Relaxed structures: Ag3In

In Ag3In, one Ag atom in 24 was replaced by Be, Gd or Er. All runs used one cell of 32 atoms, in which the atoms and the lattice relaxed.

Ag3In (Pm-3m), relaxed in PBEsol:
{"group": "Pm-3m", "cell": {"a": 4.138}, "sites": [["Ag", "3c", 0, 0.5, 0.5], ["In", "1a", 0, 0, 0]]}

Be substituting for Ag in Ag3In (Pm-3m), 1 in 24, relaxed in PBEsol:
{"group": "P4/mmm", "cell": {"a": 8.362, "c": 8.02}, "sites": [["Ag", "1b", 0, 0, 0.5], ["Ag", "1c", 0.5, 0.5, 0], ["Ag", "1d", 0.5, 0.5, 0.5], ["Ag", "2e", 0, 0.5, 0.5], ["Ag", "2f", 0, 0.5, 0], ["Ag", "8s", 0, 0.2425, 0.2411], ["Ag", "8t", 0.2483, 0.5, 0.2515], ["Be", "1a", 0, 0, 0], ["In", "4j", 0.2505, 0.2505, 0], ["In", "4k", 0.2477, 0.2477, 0.5]]}

Be substituting for Ag in Ag3In (Pm-3m), 1 in 24, relaxed in r2SCAN:
{"group": "P4/mmm", "cell": {"a": 8.446, "c": 8.122}, "sites": [["Ag", "1b", 0, 0, 0.5], ["Ag", "1c", 0.5, 0.5, 0], ["Ag", "1d", 0.5, 0.5, 0.5], ["Ag", "2e", 0, 0.5, 0.5], ["Ag", "2f", 0, 0.5, 0], ["Ag", "8s", 0, 0.2428, 0.2422], ["Ag", "8t", 0.2486, 0.5, 0.2506], ["Be", "1a", 0, 0, 0], ["In", "4j", 0.2488, 0.2488, 0], ["In", "4k", 0.2483, 0.2483, 0.5]]}

Be substituting for Ag in Ag3In (Pm-3m), 1 in 24, relaxed in HSE06:
{"group": "P4/mmm", "cell": {"a": 8.574, "c": 8.021}, "sites": [["Ag", "1b", 0, 0, 0.5], ["Ag", "1c", 0.5, 0.5, 0], ["Ag", "1d", 0.5, 0.5, 0.5], ["Ag", "2e", 0, 0.5, 0.5], ["Ag", "2f", 0, 0.5, 0], ["Ag", "8s", 0, 0.2414, 0.2402], ["Ag", "8t", 0.2484, 0.5, 0.2514], ["Be", "1a", 0, 0, 0], ["In", "4j", 0.2505, 0.2505, 0], ["In", "4k", 0.2479, 0.2479, 0.5]]}

Gd substituting for Ag in Ag3In (Pm-3m), 1 in 24, spin-polarized, relaxed in PBEsol:
{"group": "P4/mmm", "cell": {"a": 8.358, "c": 8.339}, "sites": [["Ag", "1b", 0, 0, 0.5], ["Ag", "1c", 0.5, 0.5, 0], ["Ag", "1d", 0.5, 0.5, 0.5], ["Ag", "2e", 0, 0.5, 0.5], ["Ag", "2f", 0, 0.5, 0], ["Ag", "8s", 0, 0.2575, 0.2555], ["Ag", "8t", 0.2512, 0.5, 0.2529], ["Gd", "1a", 0, 0, 0], ["In", "4j", 0.26, 0.26, 0], ["In", "4k", 0.2501, 0.2501, 0.5]]}

Gd substituting for Ag in Ag3In (Pm-3m), 1 in 24, spin-polarized, relaxed in r2SCAN:
{"group": "P4/mmm", "cell": {"a": 8.446, "c": 8.46}, "sites": [["Ag", "1b", 0, 0, 0.5], ["Ag", "1c", 0.5, 0.5, 0], ["Ag", "1d", 0.5, 0.5, 0.5], ["Ag", "2e", 0, 0.5, 0.5], ["Ag", "2f", 0, 0.5, 0], ["Ag", "8s", 0, 0.2579, 0.2563], ["Ag", "8t", 0.2515, 0.5, 0.253], ["Gd", "1a", 0, 0, 0], ["In", "4j", 0.2605, 0.2605, 0], ["In", "4k", 0.2501, 0.2501, 0.5]]}
